Relaxed structures: YAlO3

In YAlO3, a fraction x of the Y atoms was replaced by Lu. Every composition used one cell of 10 atoms with 2 of these sites, and the atoms and the lattice relaxed.

LuAlO3 (R-3c), unstable to distortion according to a learned potential, relaxed in PBEsol (VASP) (doubtful):
{"group": "R-3c", "cell": {"a": 5.205, "c": 12.438}, "sites": [["Al", "6b", 0, 0, 0], ["Lu", "6a", 0, 0, 0.25], ["O", "18e", 0, 0.413, 0.75]]}
